Relaxed structures: Sc3Ga4Ge2

Films of Sc3Ga4Ge2 with (10-10) faces were cut to different thicknesses. Each has the bulk's composition, and bare surfaces. Indices refer to the conventional cell of the ordered crystal (P-62m). The in-plane lattice was held at the bulk's, and all atoms relaxed.

Sc3Ga4Ge2 (P-62m), relaxed in PBEsol:
{"group": "P-62m", "cell": {"a": 6.864, "c": 3.85}, "sites": [["Ga", "1a", 0, 0, 0], ["Ga", "3g", 0, 0.7357, 0.5], ["Ge", "2d", "1/3", "2/3", 0.5], ["Sc", "3f", 0, 0.3885, 0]]}

The (10-10) surface of Sc3Ga4Ge2 (P-62m), 5.9 Å film, relaxed in r2SCAN:
9
Lattice="6.8962 0 0 0 3.8981 0 0 0 17.6326" pbc="T T F"
Sc 2.008 0 6.545
Ge 0.088 1.949 6.785
Ga 4.278 1.949 7.12
Ga 3.526 0 8.816
Sc 6.235 0 8.816
Ga 1.63 1.949 8.816
Ga 4.278 1.949 10.513
Ge 0.088 1.949 10.847
Sc 2.008 0 11.087

The (10-10) surface of Sc3Ga4Ge2 (P-62m), 5.9 Å film, relaxed in PBEsol:
9
Lattice="6.8641 0 0 0 3.8498 0 0 0 17.6326" pbc="T T F"
Sc 1.998 0 6.572
Ge 0.079 1.925 6.781
Ga 4.27 1.925 7.145
Ga 3.512 0 8.816
Sc 6.203 0 8.816
Ga 1.614 1.925 8.816
Ga 4.27 1.925 10.487
Ge 0.079 1.925 10.851
Sc 1.998 0 11.061

The (10-10) surface of Sc3Ga4Ge2 (P-62m), 11.9 Å film, relaxed in r2SCAN:
18
Lattice="6.8962 0 0 0 3.8981 0 0 0 23.5746" pbc="T T F"
Sc 1.97 0 6.635
Ge 0.063 1.949 6.858
Ga 4.316 1.949 6.958
Ga 3.501 0 8.806
Sc 6.203 0 8.793
Ga 1.675 1.949 8.884
Ga 4.339 1.949 10.256
Ge 0.013 1.949 10.864
Sc 2.057 0 11.187
Sc 5.505 0 12.387
Ge 3.461 1.949 12.711
Ga 0.891 1.949 13.318
Ga 5.123 1.949 14.691
Ga 0.053 0 14.768
Sc 2.755 0 14.782
Ga 0.868 1.949 16.617
Ge 3.511 1.949 16.717
Sc 5.418 0 16.939

The (10-10) surface of Sc3Ga4Ge2 (P-62m), 11.9 Å film, relaxed in PBEsol:
18
Lattice="6.8641 0 0 0 3.8498 0 0 0 23.5746" pbc="T T F"
Sc 1.965 0 6.671
Ge 0.055 1.925 6.876
Ga 4.291 1.925 6.996
Ga 3.486 0 8.827
Sc 6.173 0 8.818
Ga 1.661 1.925 8.895
Ga 4.332 1.925 10.281
Ge 0.012 1.925 10.863
Sc 2.05 0 11.193
Sc 5.482 0 12.382
Ge 3.444 1.925 12.712
Ga 0.9 1.925 13.293
Ga 0.054 0 14.747
Ga 5.093 1.925 14.679
Sc 2.741 0 14.757
Ga 0.859 1.925 16.579
Ge 3.487 1.925 16.699
Sc 5.397 0 16.904

The (10-10) surface of Sc3Ga4Ge2 (P-62m), 17.8 Å film, relaxed in r2SCAN:
27
Lattice="6.8962 0 0 0 3.8981 0 0 0 29.5167" pbc="T T F"
Sc 1.927 0 6.582
Ge 0.018 1.949 6.816
Ga 4.278 1.949 6.912
Ga 3.463 0 8.75
Sc 6.162 0 8.781
Ga 1.629 1.949 8.84
Ga 4.315 1.949 10.231
Ge 6.894 1.949 10.817
Sc 2.109 0 11.146
Sc 5.568 0 12.462
Ge 3.509 1.949 12.725
Ga 0.97 1.949 13.201
Ga 0.075 0 14.758
Sc 2.761 0 14.758
Ga 5.127 1.949 14.758
Ga 0.97 1.949 16.315
Ge 3.509 1.949 16.792
Sc 5.568 0 17.055
Sc 2.109 0 18.371
Ge 6.894 1.949 18.7
Ga 4.315 1.949 19.286
Sc 6.162 0 20.736
Ga 1.629 1.949 20.677
Ga 3.463 0 20.767
Ga 4.278 1.949 22.605
Ge 0.018 1.949 22.701
Sc 1.927 0 22.935

The (10-10) surface of Sc3Ga4Ge2 (P-62m), 17.8 Å film, relaxed in PBEsol:
27
Lattice="6.8641 0 0 0 3.8498 0 0 0 29.5167" pbc="T T F"
Sc 1.929 0 6.632
Ge 0.015 1.925 6.851
Ga 4.256 1.925 6.959
Ga 3.455 0 8.787
Sc 6.137 0 8.818
Ga 1.624 1.925 8.863
Ga 4.31 1.925 10.276
Ge 0.001 1.925 10.834
Sc 2.1 0 11.166
Sc 5.536 0 12.463
Ge 3.483 1.925 12.743
Ga 0.957 1.925 13.206
Ga 0.063 0 14.758
Sc 2.74 0 14.758
Ga 5.097 1.925 14.758
Ga 0.957 1.925 16.31
Ge 3.483 1.925 16.774
Sc 5.536 0 17.053
Sc 2.1 0 18.35
Ge 0.001 1.925 18.683
Ga 4.31 1.925 19.24
Ga 3.455 0 20.729
Sc 6.137 0 20.699
Ga 1.624 1.925 20.654
Ga 4.256 1.925 22.558
Ge 0.015 1.925 22.666
Sc 1.929 0 22.885
